Relaxed structures: InGaAl2N4

Hydrostatic pressure was applied to InGaAl2N4. The atoms and the lattice relaxed at each pressure.

InGaAl2N4 (C2/m), relaxed in AM05 (VASP):
{"group": "C2/m", "cell": {"a": 10.006, "b": 2.999, "c": 5.228, "beta": 99.95}, "sites": [["Al", "4i", 0.2478, 0.5, 0.2442], ["Ga", "2a", 0, 0, 0], ["In", "2d", 0, 0.5, 0.5], ["N", "4i", 0.1323, 0.5, 0.8883], ["N", "4i", 0.1394, 0, 0.3659]]}

InGaAl2N4 (C2/m), relaxed in BEEF-vdW (VASP):
{"group": "C2/m", "cell": {"a": 10.12, "b": 3.027, "c": 5.284, "beta": 99.91}, "sites": [["Al", "4i", 0.2469, 0.5, 0.243], ["Ga", "2a", 0, 0, 0], ["In", "2d", 0, 0.5, 0.5], ["N", "4i", 0.1334, 0.5, 0.8879], ["N", "4i", 0.1402, 0, 0.3652]]}

InGaAl2N4 (C2/m), at 2.5 GPa, relaxed in r2SCAN (VASP):
{"group": "C2/m", "cell": {"a": 9.983, "b": 2.989, "c": 5.213, "beta": 99.92}, "sites": [["Al", "4i", 0.2474, 0.5, 0.2437], ["Ga", "2a", 0, 0, 0], ["In", "2d", 0, 0.5, 0.5], ["N", "4i", 0.1325, 0.5, 0.8884], ["N", "4i", 0.1395, 0, 0.3657]]}

InGaAl2N4 (C2/m), at 2.5 GPa, relaxed in PBEsol (Quantum ESPRESSO):
{"group": "C2/m", "cell": {"a": 9.982, "b": 2.991, "c": 5.211, "beta": 99.97}, "sites": [["Al", "4i", 0.2482, 0.5, 0.2446], ["Ga", "2a", 0, 0, 0], ["In", "2d", 0, 0.5, 0.5], ["N", "4i", 0.1324, 0.5, 0.8884], ["N", "4i", 0.1396, 0, 0.3661]]}

InGaAl2N4 (C2/m), at 2.5 GPa, relaxed in AM05 (VASP):
{"group": "C2/m", "cell": {"a": 9.971, "b": 2.989, "c": 5.208, "beta": 99.96}, "sites": [["Al", "4i", 0.2481, 0.5, 0.2445], ["Ga", "2a", 0, 0, 0], ["In", "2d", 0, 0.5, 0.5], ["N", "4i", 0.1323, 0.5, 0.8885], ["N", "4i", 0.1395, 0, 0.3661]]}

InGaAl2N4 (C2/m), at 2.5 GPa, relaxed in BEEF-vdW (VASP):
{"group": "C2/m", "cell": {"a": 10.081, "b": 3.015, "c": 5.26, "beta": 99.92}, "sites": [["Al", "4i", 0.2473, 0.5, 0.2436], ["Ga", "2a", 0, 0, 0], ["In", "2d", 0, 0.5, 0.5], ["N", "4i", 0.1334, 0.5, 0.8883], ["N", "4i", 0.1403, 0, 0.3658]]}

InGaAl2N4 (C2/m), at 5 GPa, relaxed in r2SCAN (VASP):
{"group": "C2/m", "cell": {"a": 9.951, "b": 2.979, "c": 5.196, "beta": 99.93}, "sites": [["Al", "4i", 0.2476, 0.5, 0.244], ["Ga", "2a", 0, 0, 0], ["In", "2d", 0, 0.5, 0.5], ["N", "4i", 0.1326, 0.5, 0.8885], ["N", "4i", 0.1396, 0, 0.3659]]}

InGaAl2N4 (C2/m), at 5 GPa, relaxed in PBEsol (Quantum ESPRESSO):
{"group": "C2/m", "cell": {"a": 9.948, "b": 2.981, "c": 5.193, "beta": 99.98}, "sites": [["Al", "4i", 0.2485, 0.5, 0.2448], ["Ga", "2a", 0, 0, 0], ["In", "2d", 0, 0.5, 0.5], ["N", "4i", 0.1324, 0.5, 0.8885], ["N", "4i", 0.1397, 0, 0.3662]]}

InGaAl2N4 (C2/m), at 5 GPa, relaxed in AM05 (VASP):
{"group": "C2/m", "cell": {"a": 9.938, "b": 2.978, "c": 5.189, "beta": 99.96}, "sites": [["Al", "4i", 0.2484, 0.5, 0.2447], ["Ga", "2a", 0, 0, 0], ["In", "2d", 0, 0.5, 0.5], ["N", "4i", 0.1323, 0.5, 0.8886], ["N", "4i", 0.1396, 0, 0.3662]]}

InGaAl2N4 (C2/m), at 5 GPa, relaxed in BEEF-vdW (VASP):
{"group": "C2/m", "cell": {"a": 10.044, "b": 3.005, "c": 5.239, "beta": 99.93}, "sites": [["Al", "4i", 0.2476, 0.5, 0.244], ["Ga", "2a", 0, 0, 0], ["In", "2d", 0, 0.5, 0.5], ["N", "4i", 0.1333, 0.5, 0.8885], ["N", "4i", 0.1404, 0, 0.3662]]}

InGaAl2N4 (C2/m), at 7.5 GPa, relaxed in r2SCAN (VASP):
{"group": "C2/m", "cell": {"a": 9.921, "b": 2.97, "c": 5.178, "beta": 99.94}, "sites": [["Al", "4i", 0.2479, 0.5, 0.2442], ["Ga", "2a", 0, 0, 0], ["In", "2d", 0, 0.5, 0.5], ["N", "4i", 0.1326, 0.5, 0.8886], ["N", "4i", 0.1397, 0, 0.3661]]}

InGaAl2N4 (C2/m), at 7.5 GPa, relaxed in PBEsol (Quantum ESPRESSO):
{"group": "C2/m", "cell": {"a": 9.916, "b": 2.971, "c": 5.175, "beta": 99.98}, "sites": [["Al", "4i", 0.2487, 0.5, 0.245], ["Ga", "2a", 0, 0, 0], ["In", "2d", 0, 0.5, 0.5], ["N", "4i", 0.1324, 0.5, 0.8887], ["N", "4i", 0.1398, 0, 0.3663]]}

InGaAl2N4 (C2/m), at 7.5 GPa, relaxed in AM05 (VASP):
{"group": "C2/m", "cell": {"a": 9.906, "b": 2.969, "c": 5.171, "beta": 99.97}, "sites": [["Al", "4i", 0.2486, 0.5, 0.2449], ["Ga", "2a", 0, 0, 0], ["In", "2d", 0, 0.5, 0.5], ["N", "4i", 0.1323, 0.5, 0.8888], ["N", "4i", 0.1396, 0, 0.3664]]}

InGaAl2N4 (C2/m), at 7.5 GPa, relaxed in BEEF-vdW (VASP):
{"group": "C2/m", "cell": {"a": 10.009, "b": 2.994, "c": 5.219, "beta": 99.93}, "sites": [["Al", "4i", 0.2479, 0.5, 0.2443], ["Ga", "2a", 0, 0, 0], ["In", "2d", 0, 0.5, 0.5], ["N", "4i", 0.1333, 0.5, 0.8887], ["N", "4i", 0.1405, 0, 0.3664]]}
